Relaxed structures: Zr6B2CS3

In Zr6B2CS3, one S atom in 9 (site 1 of 2) was replaced by Cl, Se or Br. All runs used one cell of 36 atoms, in which the atoms and the lattice relaxed.

Zr6B2CS3 (P-1), relaxed in r2SCAN:
{"group": "P-1", "cell": {"a": 3.504, "b": 7.307, "c": 8.11, "alpha": 106.25, "beta": 102.46, "gamma": 90.01}, "sites": [["B", "2i", 0.3343, 0.669, 0.6686], ["C", "1a", 0, 0, 0], ["S", "1c", 0, 0.5, 0], ["S", "2i", 0.3331, 0.1665, 0.6663], ["Zr", "2i", 0.1557, 0.104, 0.3115], ["Zr", "2i", 0.1754, 0.5615, 0.3506], ["Zr", "2i", 0.4906, 0.7784, 0.9811]]}

Zr6B2CS3 (P-1), relaxed in PBEsol:
{"group": "P-1", "cell": {"a": 3.468, "b": 7.214, "c": 8.012, "alpha": 73.95, "beta": 77.51, "gamma": 89.98}, "sites": [["B", "2i", 0.3344, 0.6688, 0.3315], ["C", "1a", 0, 0, 0], ["S", "1c", 0, 0.5, 0], ["S", "2i", 0.3328, 0.1665, 0.3346], ["Zr", "2i", 0.1559, 0.1014, 0.6883], ["Zr", "2i", 0.1744, 0.5632, 0.6508], ["Zr", "2i", 0.4917, 0.7776, 0.0166]]}

Zr6B2CS3 (P-1), relaxed in HSE06:
{"group": "P-1", "cell": {"a": 3.486, "b": 7.269, "c": 8.069, "alpha": 106.28, "beta": 102.45, "gamma": 90.02}, "sites": [["B", "2i", 0.3343, 0.6691, 0.6686], ["C", "1a", 0, 0, 0], ["S", "1c", 0, 0.5, 0], ["S", "2i", 0.3332, 0.1666, 0.6663], ["Zr", "2i", 0.1556, 0.1037, 0.3114], ["Zr", "2i", 0.1753, 0.5615, 0.3504], ["Zr", "2i", 0.4906, 0.7784, 0.9811]]}

Zr6B2CS3 (P-1), relaxed in HSE12s:
{"group": "P-1", "cell": {"a": 3.486, "b": 7.263, "c": 8.063, "alpha": 106.23, "beta": 102.46, "gamma": 90.02}, "sites": [["B", "2i", 0.3343, 0.6691, 0.6687], ["C", "1a", 0, 0, 0], ["S", "1c", 0, 0.5, 0], ["S", "2i", 0.3332, 0.1666, 0.6663], ["Zr", "2i", 0.1555, 0.1035, 0.3112], ["Zr", "2i", 0.1753, 0.5616, 0.3503], ["Zr", "2i", 0.4907, 0.7784, 0.9813]]}

Cl substituting for S (site 1 of 2) in Zr6B2CS3 (P-1), 1 in 9, relaxed in r2SCAN:
{"group": "P-1", "cell": {"a": 8.135, "b": 8.135, "c": 10.147, "alpha": 86.68, "beta": 69.17, "gamma": 69.48}, "sites": [["B", "2i", 0.0572, 0.3317, 0.1111], ["B", "2i", 0.2757, 0.6704, 0.5552], ["B", "2i", 0.3913, 0.3316, 0.7787], ["C", "1d", 0.5, 0, 0], ["C", "2i", 0.1683, 0.9998, 0.3325], ["Cl", "1f", 0.5, 0, 0.5], ["S", "2i", 0.0591, 0.3316, 0.6103], ["S", "2i", 0.1697, 0.0004, 0.8303], ["S", "2i", 0.2774, 0.6664, 0.0558], ["S", "2i", 0.3895, 0.3308, 0.2799], ["Zr", "2i", 0.0466, 0.311, 0.3496], ["Zr", "2i", 0.0687, 0.3509, 0.8711], ["Zr", "2i", 0.1401, 0.9815, 0.5739], ["Zr", "2i", 0.1807, 0.0195, 0.0953], ["Zr", "2i", 0.2656, 0.6501, 0.7954], ["Zr", "2i", 0.2884, 0.6886, 0.3163], ["Zr", "2i", 0.3764, 0.314, 0.0183], ["Zr", "2i", 0.3977, 0.3604, 0.5399], ["Zr", "2i", 0.4825, 0.9815, 0.2287]]}

Cl substituting for S (site 1 of 2) in Zr6B2CS3 (P-1), 1 in 9, relaxed in PBEsol:
{"group": "P-1", "cell": {"a": 8.03, "b": 8.034, "c": 10.026, "alpha": 86.91, "beta": 69.33, "gamma": 69.71}, "sites": [["B", "2i", 0.0571, 0.3317, 0.1112], ["B", "2i", 0.2756, 0.6702, 0.5552], ["B", "2i", 0.3911, 0.3318, 0.7787], ["C", "1d", 0.5, 0, 0], ["C", "2i", 0.1682, 0.9998, 0.3326], ["Cl", "1f", 0.5, 0, 0.5], ["S", "2i", 0.0589, 0.3324, 0.6105], ["S", "2i", 0.1697, 0.0005, 0.8302], ["S", "2i", 0.2775, 0.6656, 0.0555], ["S", "2i", 0.3896, 0.3316, 0.28], ["Zr", "2i", 0.0484, 0.3113, 0.3507], ["Zr", "2i", 0.0677, 0.3495, 0.8703], ["Zr", "2i", 0.1411, 0.9834, 0.5741], ["Zr", "2i", 0.1804, 0.0171, 0.0946], ["Zr", "2i", 0.2666, 0.6515, 0.7961], ["Zr", "2i", 0.2866, 0.6878, 0.3153], ["Zr", "2i", 0.3784, 0.314, 0.0193], ["Zr", "2i", 0.3974, 0.3586, 0.539], ["Zr", "2i", 0.4829, 0.9832, 0.23]]}

Cl substituting for S (site 1 of 2) in Zr6B2CS3 (P-1), 1 in 9, relaxed in HSE06:
{"group": "P-1", "cell": {"a": 8.094, "b": 8.094, "c": 10.096, "alpha": 69.16, "beta": 86.66, "gamma": 69.45}, "sites": [["B", "2i", 0.3297, 0.2244, 0.9447], ["B", "2i", 0.3316, 0.8912, 0.2788], ["B", "2i", 0.3317, 0.5573, 0.6111], ["C", "1b", 0, 0, 0.5], ["C", "2i", 0.0001, 0.3317, 0.1674], ["Cl", "1a", 0, 0, 0], ["S", "2i", 0.0005, 0.6697, 0.3302], ["S", "2i", 0.3309, 0.8895, 0.78], ["S", "2i", 0.3317, 0.5591, 0.1103], ["S", "2i", 0.3337, 0.2226, 0.4442], ["Zr", "2i", 0.0183, 0.36, 0.9261], ["Zr", "2i", 0.0183, 0.0176, 0.2711], ["Zr", "2i", 0.0193, 0.6809, 0.5953], ["Zr", "2i", 0.3108, 0.5467, 0.8497], ["Zr", "2i", 0.3112, 0.2118, 0.1837], ["Zr", "2i", 0.3137, 0.8765, 0.5184], ["Zr", "2i", 0.3498, 0.2344, 0.7045], ["Zr", "2i", 0.3507, 0.5687, 0.3711], ["Zr", "2i", 0.3601, 0.8979, 0.0399]]}

Cl substituting for S (site 1 of 2) in Zr6B2CS3 (P-1), 1 in 9, relaxed in HSE12s:
{"group": "P-1", "cell": {"a": 8.087, "b": 8.088, "c": 10.089, "alpha": 86.7, "beta": 69.19, "gamma": 69.5}, "sites": [["B", "2i", 0.0573, 0.3316, 0.1111], ["B", "2i", 0.2756, 0.6704, 0.5553], ["B", "2i", 0.3913, 0.3315, 0.7787], ["C", "1d", 0.5, 0, 0], ["C", "2i", 0.1683, 0.9999, 0.3326], ["Cl", "1f", 0.5, 0, 0.5], ["S", "2i", 0.0591, 0.3316, 0.6103], ["S", "2i", 0.1697, 0.0004, 0.8302], ["S", "2i", 0.2774, 0.6664, 0.0558], ["S", "2i", 0.3895, 0.3309, 0.2799], ["Zr", "2i", 0.0468, 0.3107, 0.3497], ["Zr", "2i", 0.0687, 0.3507, 0.8711], ["Zr", "2i", 0.1402, 0.9817, 0.5738], ["Zr", "2i", 0.1809, 0.0192, 0.0953], ["Zr", "2i", 0.2656, 0.6503, 0.7956], ["Zr", "2i", 0.288, 0.6889, 0.3163], ["Zr", "2i", 0.3767, 0.3136, 0.0184], ["Zr", "2i", 0.3979, 0.36, 0.5399], ["Zr", "2i", 0.4824, 0.9817, 0.229]]}

Se substituting for S (site 1 of 2) in Zr6B2CS3 (P-1), 1 in 9, relaxed in r2SCAN:
{"group": "P-1", "cell": {"a": 8.131, "b": 8.14, "c": 10.153, "alpha": 86.8, "beta": 69.27, "gamma": 69.62}, "sites": [["B", "2i", 0.0575, 0.3314, 0.1114], ["B", "2i", 0.2751, 0.6699, 0.5551], ["B", "2i", 0.3907, 0.3324, 0.7788], ["C", "1d", 0.5, 0, 0], ["C", "2i", 0.1679, 0.9994, 0.3324], ["S", "2i", 0.055, 0.3345, 0.6113], ["S", "2i", 0.1662, 0.0005, 0.8335], ["S", "2i", 0.2778, 0.6663, 0.0556], ["S", "2i", 0.389, 0.3334, 0.2777], ["Se", "1f", 0.5, 0, 0.5], ["Zr", "2i", 0.0462, 0.3111, 0.3501], ["Zr", "2i", 0.0675, 0.3511, 0.8714], ["Zr", "2i", 0.146, 0.9815, 0.5719], ["Zr", "2i", 0.1821, 0.0193, 0.0956], ["Zr", "2i", 0.2656, 0.6501, 0.7957], ["Zr", "2i", 0.288, 0.6883, 0.316], ["Zr", "2i", 0.3781, 0.3124, 0.0177], ["Zr", "2i", 0.3986, 0.356, 0.539], ["Zr", "2i", 0.484, 0.9805, 0.2335]]}

Se substituting for S (site 1 of 2) in Zr6B2CS3 (P-1), 1 in 9, relaxed in PBEsol:
{"group": "P-1", "cell": {"a": 8.031, "b": 8.042, "c": 10.036, "alpha": 87.01, "beta": 69.4, "gamma": 69.8}, "sites": [["B", "2i", 0.0574, 0.3314, 0.1114], ["B", "2i", 0.2751, 0.6701, 0.5552], ["B", "2i", 0.3905, 0.3326, 0.7789], ["C", "1d", 0.5, 0, 0], ["C", "2i", 0.1682, 0.9994, 0.3323], ["S", "2i", 0.0551, 0.3352, 0.6114], ["S", "2i", 0.1663, 0.0007, 0.8332], ["S", "2i", 0.2779, 0.6655, 0.0555], ["S", "2i", 0.389, 0.3339, 0.2782], ["Se", "1f", 0.5, 0, 0.5], ["Zr", "2i", 0.0479, 0.3112, 0.351], ["Zr", "2i", 0.0665, 0.3498, 0.8706], ["Zr", "2i", 0.1458, 0.9839, 0.5725], ["Zr", "2i", 0.182, 0.017, 0.0949], ["Zr", "2i", 0.2665, 0.6515, 0.7965], ["Zr", "2i", 0.2864, 0.6879, 0.3151], ["Zr", "2i", 0.3798, 0.3125, 0.0187], ["Zr", "2i", 0.3976, 0.3551, 0.5383], ["Zr", "2i", 0.4843, 0.9825, 0.2339]]}

Se substituting for S (site 1 of 2) in Zr6B2CS3 (P-1), 1 in 9, relaxed in HSE06:
{"group": "P-1", "cell": {"a": 8.089, "b": 8.099, "c": 10.101, "alpha": 86.77, "beta": 69.27, "gamma": 69.6}, "sites": [["B", "2i", 0.0576, 0.3314, 0.1114], ["B", "2i", 0.2751, 0.6698, 0.5551], ["B", "2i", 0.3908, 0.3325, 0.7789], ["C", "1d", 0.5, 0, 0], ["C", "2i", 0.1679, 0.9994, 0.3324], ["S", "2i", 0.0551, 0.3345, 0.6113], ["S", "2i", 0.1662, 0.0005, 0.8334], ["S", "2i", 0.2777, 0.6663, 0.0556], ["S", "2i", 0.389, 0.3334, 0.2778], ["Se", "1f", 0.5, 0, 0.5], ["Zr", "2i", 0.0464, 0.311, 0.3502], ["Zr", "2i", 0.0675, 0.351, 0.8714], ["Zr", "2i", 0.146, 0.9816, 0.5719], ["Zr", "2i", 0.1821, 0.0193, 0.0956], ["Zr", "2i", 0.2656, 0.6502, 0.7957], ["Zr", "2i", 0.2878, 0.6884, 0.316], ["Zr", "2i", 0.3783, 0.3122, 0.0178], ["Zr", "2i", 0.3986, 0.3558, 0.539], ["Zr", "2i", 0.484, 0.9805, 0.2336]]}

Se substituting for S (site 1 of 2) in Zr6B2CS3 (P-1), 1 in 9, relaxed in HSE12s:
{"group": "P-1", "cell": {"a": 8.083, "b": 8.093, "c": 10.095, "alpha": 86.82, "beta": 69.3, "gamma": 69.64}, "sites": [["B", "2i", 0.0576, 0.3314, 0.1114], ["B", "2i", 0.275, 0.6699, 0.5551], ["B", "2i", 0.3908, 0.3324, 0.7789], ["C", "1d", 0.5, 0, 0], ["C", "2i", 0.1678, 0.9994, 0.3324], ["S", "2i", 0.0551, 0.3345, 0.6113], ["S", "2i", 0.1662, 0.0005, 0.8334], ["S", "2i", 0.2777, 0.6664, 0.0556], ["S", "2i", 0.389, 0.3334, 0.2778], ["Se", "1f", 0.5, 0, 0.5], ["Zr", "2i", 0.0465, 0.3108, 0.3502], ["Zr", "2i", 0.0675, 0.3509, 0.8714], ["Zr", "2i", 0.146, 0.9817, 0.5719], ["Zr", "2i", 0.1821, 0.0191, 0.0955], ["Zr", "2i", 0.2656, 0.6503, 0.7958], ["Zr", "2i", 0.2876, 0.6886, 0.3159], ["Zr", "2i", 0.3785, 0.312, 0.0178], ["Zr", "2i", 0.3986, 0.3557, 0.5389], ["Zr", "2i", 0.484, 0.9806, 0.2336]]}

Br substituting for S (site 1 of 2) in Zr6B2CS3 (P-1), 1 in 9, relaxed in r2SCAN:
{"group": "P-1", "cell": {"a": 8.158, "b": 8.16, "c": 10.171, "alpha": 86.59, "beta": 69.09, "gamma": 69.39}, "sites": [["B", "2i", 0.0574, 0.3317, 0.111], ["B", "2i", 0.2749, 0.6719, 0.5553], ["B", "2i", 0.3909, 0.3325, 0.7791], ["Br", "1f", 0.5, 0, 0.5], ["C", "1d", 0.5, 0, 0], ["C", "2i", 0.1699, 0.9994, 0.3316], ["S", "2i", 0.0581, 0.3327, 0.6106], ["S", "2i", 0.1686, 0.0009, 0.8309], ["S", "2i", 0.2774, 0.6664, 0.0558], ["S", "2i", 0.3895, 0.3311, 0.2796], ["Zr", "2i", 0.0471, 0.3104, 0.3493], ["Zr", "2i", 0.0687, 0.3514, 0.8712], ["Zr", "2i", 0.1365, 0.9822, 0.5748], ["Zr", "2i", 0.181, 0.0197, 0.0951], ["Zr", "2i", 0.265, 0.6507, 0.7957], ["Zr", "2i", 0.2888, 0.6888, 0.3162], ["Zr", "2i", 0.376, 0.3143, 0.0184], ["Zr", "2i", 0.3959, 0.3646, 0.5406], ["Zr", "2i", 0.4827, 0.981, 0.2266]]}

Br substituting for S (site 1 of 2) in Zr6B2CS3 (P-1), 1 in 9, relaxed in PBEsol:
{"group": "P-1", "cell": {"a": 8.054, "b": 8.059, "c": 10.05, "alpha": 86.8, "beta": 69.24, "gamma": 69.6}, "sites": [["B", "2i", 0.0573, 0.3315, 0.1111], ["B", "2i", 0.2748, 0.672, 0.5554], ["B", "2i", 0.3907, 0.3327, 0.7791], ["Br", "1f", 0.5, 0, 0.5], ["C", "1d", 0.5, 0, 0], ["C", "2i", 0.17, 0.9993, 0.3318], ["S", "2i", 0.058, 0.3335, 0.6108], ["S", "2i", 0.1687, 0.0011, 0.8307], ["S", "2i", 0.2775, 0.6656, 0.0557], ["S", "2i", 0.3897, 0.3316, 0.2799], ["Zr", "2i", 0.0489, 0.3106, 0.3503], ["Zr", "2i", 0.0676, 0.3501, 0.8705], ["Zr", "2i", 0.1372, 0.9842, 0.575], ["Zr", "2i", 0.1808, 0.0172, 0.0945], ["Zr", "2i", 0.266, 0.6521, 0.7965], ["Zr", "2i", 0.287, 0.688, 0.3152], ["Zr", "2i", 0.3781, 0.3143, 0.0194], ["Zr", "2i", 0.3955, 0.363, 0.5398], ["Zr", "2i", 0.4832, 0.9825, 0.2277]]}

Br substituting for S (site 1 of 2) in Zr6B2CS3 (P-1), 1 in 9, relaxed in HSE06:
{"group": "P-1", "cell": {"a": 8.117, "b": 8.118, "c": 10.119, "alpha": 86.57, "beta": 69.08, "gamma": 69.36}, "sites": [["B", "2i", 0.0574, 0.3316, 0.111], ["B", "2i", 0.275, 0.6717, 0.5554], ["B", "2i", 0.3909, 0.3325, 0.7792], ["Br", "1f", 0.5, 0, 0.5], ["C", "1d", 0.5, 0, 0], ["C", "2i", 0.1698, 0.9994, 0.3317], ["S", "2i", 0.0581, 0.3328, 0.6106], ["S", "2i", 0.1687, 0.0009, 0.8308], ["S", "2i", 0.2774, 0.6663, 0.0559], ["S", "2i", 0.3895, 0.3312, 0.2797], ["Zr", "2i", 0.0472, 0.3102, 0.3493], ["Zr", "2i", 0.0687, 0.3512, 0.8712], ["Zr", "2i", 0.1367, 0.9824, 0.5747], ["Zr", "2i", 0.1812, 0.0194, 0.0952], ["Zr", "2i", 0.265, 0.6508, 0.7958], ["Zr", "2i", 0.2885, 0.6891, 0.3163], ["Zr", "2i", 0.3762, 0.314, 0.0185], ["Zr", "2i", 0.3962, 0.3641, 0.5406], ["Zr", "2i", 0.4824, 0.9812, 0.2269]]}

Br substituting for S (site 1 of 2) in Zr6B2CS3 (P-1), 1 in 9, relaxed in HSE12s:
{"group": "P-1", "cell": {"a": 8.11, "b": 8.112, "c": 10.113, "alpha": 86.61, "beta": 69.11, "gamma": 69.41}, "sites": [["B", "2i", 0.0574, 0.3316, 0.111], ["B", "2i", 0.275, 0.6718, 0.5554], ["B", "2i", 0.3909, 0.3324, 0.7792], ["Br", "1f", 0.5, 0, 0.5], ["C", "1d", 0.5, 0, 0], ["C", "2i", 0.1697, 0.9995, 0.3317], ["S", "2i", 0.0581, 0.3327, 0.6106], ["S", "2i", 0.1687, 0.0009, 0.8307], ["S", "2i", 0.2774, 0.6664, 0.0559], ["S", "2i", 0.3895, 0.3311, 0.2797], ["Zr", "2i", 0.0472, 0.3101, 0.3494], ["Zr", "2i", 0.0686, 0.3512, 0.8712], ["Zr", "2i", 0.1369, 0.9824, 0.5746], ["Zr", "2i", 0.1812, 0.0193, 0.0952], ["Zr", "2i", 0.265, 0.6509, 0.7959], ["Zr", "2i", 0.2883, 0.6892, 0.3162], ["Zr", "2i", 0.3764, 0.3138, 0.0185], ["Zr", "2i", 0.3962, 0.364, 0.5406], ["Zr", "2i", 0.4824, 0.9812, 0.227]]}
